Relaxed structures: Ca2AgIn

One point defect at a time was put into Ca2AgIn: In-on-Ag antisite; Ag-on-In antisite. The perfect cell has 32 atoms. Its lattice was held, and the atoms relaxed.

A neutral In-on-Ag antisite in Ca2AgIn (Fm-3m), 32-atom cell, relaxed in r2SCAN:
{"group": "Fm-3m", "cell": {"a": 15.078}, "sites": [["Ag", "4b", 0, 0, 0.5], ["Ag", "24d", 0, 0.25, 0.25], ["Ca", "32f", 0.1249, 0.1249, 0.3751], ["Ca", "32f", 0.1271, 0.1271, 0.1271], ["In", "4a", 0, 0, 0], ["In", "8c", 0.25, 0.25, 0.25], ["In", "24e", 0, 0, 0.2484]]}

A neutral In-on-Ag antisite in Ca2AgIn (Fm-3m), 32-atom cell, relaxed in PBEsol:
{"group": "Fm-3m", "cell": {"a": 14.892}, "sites": [["Ag", "4b", 0, 0, 0.5], ["Ag", "24d", 0, 0.25, 0.25], ["Ca", "32f", 0.1248, 0.1248, 0.3752], ["Ca", "32f", 0.1272, 0.1272, 0.1272], ["In", "4a", 0, 0, 0], ["In", "8c", 0.25, 0.25, 0.25], ["In", "24e", 0, 0, 0.2482]]}

A neutral Ag-on-In antisite in Ca2AgIn (Fm-3m), 32-atom cell, relaxed in r2SCAN:
{"group": "Fm-3m", "cell": {"a": 15.078}, "sites": [["Ag", "4b", 0, 0, 0.5], ["Ag", "8c", 0.25, 0.25, 0.25], ["Ag", "24e", 0, 0, 0.2466], ["Ca", "32f", 0.1237, 0.1237, 0.3763], ["Ca", "32f", 0.1251, 0.1251, 0.1251], ["In", "4a", 0, 0, 0], ["In", "24d", 0, 0.25, 0.25]]}

A neutral Ag-on-In antisite in Ca2AgIn (Fm-3m), 32-atom cell, relaxed in PBEsol:
{"group": "Fm-3m", "cell": {"a": 14.892}, "sites": [["Ag", "4b", 0, 0, 0.5], ["Ag", "8c", 0.25, 0.25, 0.25], ["Ag", "24e", 0, 0, 0.246], ["Ca", "32f", 0.1233, 0.1233, 0.3767], ["Ca", "32f", 0.1252, 0.1252, 0.1252], ["In", "4a", 0, 0, 0], ["In", "24d", 0, 0.25, 0.25]]}
